Relaxed structures: CaHgOS

The amount of F in strained CaHgOS was varied, by putting it in place of one O atom in cells of 32 and 16 atoms. In each cell the atoms and the lattice normal to the strained plane relaxed.

CaHgOS (P63mc), under +1.6% of biaxial strain in the (0001) plane (on the ordered crystal's own axes), relaxed in PBEsol (our DFT code):
{"group": "P6_3mc", "cell": {"a": 3.895, "c": 12.004}, "sites": [["Ca", "2b", "1/3", "2/3", 0.7317], ["Hg", "2a", 0, 0, 0.0013], ["O", "2a", 0, 0, 0.181], ["S", "2b", "1/3", "2/3", 0.3982]]}

CaHgOS (P63mc), under +1.6% of biaxial strain in the (0001) plane (on the ordered crystal's own axes), relaxed in r2SCAN (VASP):
{"group": "P6_3mc", "cell": {"a": 3.895, "c": 12.29}, "sites": [["Ca", "2b", "1/3", "2/3", 0.734], ["Hg", "2a", 0, 0, 0.0028], ["O", "2a", 0, 0, 0.179], ["S", "2b", "1/3", "2/3", 0.3964]]}

CaHgOS (P63mc), under +1.6% of biaxial strain in the (0001) plane (on the ordered crystal's own axes), relaxed in LDA (CP2K):
{"group": "P6_3mc", "cell": {"a": 3.895, "c": 11.809}, "sites": [["Ca", "2b", "1/3", "2/3", 0.731], ["Hg", "2a", 0, 0, 0.0006], ["O", "2a", 0, 0, 0.1826], ["S", "2b", "1/3", "2/3", 0.3981]]}

F substituting for O in CaHgOS (P63mc), under +1.6% of biaxial strain in the (0001) plane (on the ordered crystal's own axes), 12.5% F, relaxed in PBEsol (our DFT code):
{"group": "P3m1", "cell": {"a": 7.79, "c": 12.157}, "sites": [["Ca", "1b", "1/3", "2/3", 0.241], ["Ca", "1c", "2/3", "1/3", 0.7233], ["Ca", "3d", 0.1697, 0.3394, 0.7276], ["Ca", "3d", 0.3419, 0.1709, 0.237], ["F", "1a", 0, 0, 0.1861], ["Hg", "1a", 0, 0, 0.5091], ["Hg", "1a", 0, 0, 0.9338], ["Hg", "3d", 0.0032, 0.5016, 0.4994], ["Hg", "3d", 0.0162, 0.5081, 0.01], ["O", "1a", 0, 0, 0.6892], ["O", "3d", 0.0014, 0.5007, 0.6784], ["O", "3d", 0.5001, 0.0003, 0.1881], ["S", "1b", "1/3", "2/3", 0.894], ["S", "1c", "2/3", "1/3", 0.398], ["S", "3d", 0.1637, 0.3274, 0.398], ["S", "3d", 0.3575, 0.1787, 0.9028]]}

F substituting for O in CaHgOS (P63mc), under +1.6% of biaxial strain in the (0001) plane (on the ordered crystal's own axes), 12.5% F, relaxed in LDA (CP2K):
{"group": "P3m1", "cell": {"a": 7.79, "c": 11.908}, "sites": [["Ca", "1b", "1/3", "2/3", 0.2405], ["Ca", "1c", "2/3", "1/3", 0.7229], ["Ca", "3d", 0.169, 0.338, 0.7278], ["Ca", "3d", 0.3415, 0.1707, 0.2345], ["F", "1a", 0, 0, 0.1834], ["Hg", "1a", 0, 0, 0.5083], ["Hg", "1a", 0, 0, 0.944], ["Hg", "3d", 0.0033, 0.5017, 0.4986], ["Hg", "3d", 0.0177, 0.5088, 0.0085], ["O", "1a", 0, 0, 0.6905], ["O", "3d", 0.0001, 0.5, 0.1892], ["O", "3d", 0.0012, 0.5006, 0.6803], ["S", "1b", "1/3", "2/3", 0.892], ["S", "1c", "2/3", "1/3", 0.3976], ["S", "3d", 0.1633, 0.3265, 0.3971], ["S", "3d", 0.3551, 0.1776, 0.9037]]}

F substituting for O in CaHgOS (P63mc), under +1.6% of biaxial strain in the (0001) plane (on the ordered crystal's own axes), 25% F, spin-polarized, relaxed in PBEsol (our DFT code):
16
Lattice="-1.9475 -3.3732 0 3.895 0 0 0 0 24.6688" pbc="T T T"
F 0 0 2.784
Ca 0 -2.249 3.132
S 1.948 -1.124 5.038
Hg 0 0 6.348
O 0 0 8.476
Ca 1.948 -1.124 9.157
S 0 -2.249 11.081
Hg 0 0 12.363
O 0 0 14.496
Ca 0 -2.249 15.165
S 1.948 -1.124 17.1
Hg 0 0 18.377
O 0 0 20.513
Ca 1.948 -1.124 21.17
S 0 -2.249 23.116
Hg 0 0 24.445

F substituting for O in CaHgOS (P63mc), under +1.6% of biaxial strain in the (0001) plane (on the ordered crystal's own axes), 25% F, spin-polarized, relaxed in r2SCAN (VASP) (doubtful):
16
Lattice="-1.9475 -3.3732 0 3.895 0 0 0 0 25.2973" pbc="T T T"
F 0 0 2.861
Ca 0 -2.249 3.246
S 1.948 -1.124 5.154
Hg 0 0 6.535
O 0 0 8.672
Ca 1.948 -1.124 9.418
S 0 -2.249 11.338
Hg 0 0 12.696
O 0 0 14.836
Ca 0 -2.249 15.575
S 1.948 -1.124 17.506
Hg 0 0 18.862
O 0 0 21.004
Ca 1.948 -1.124 21.736
S 0 -2.249 23.659
Hg 0 0 25.079
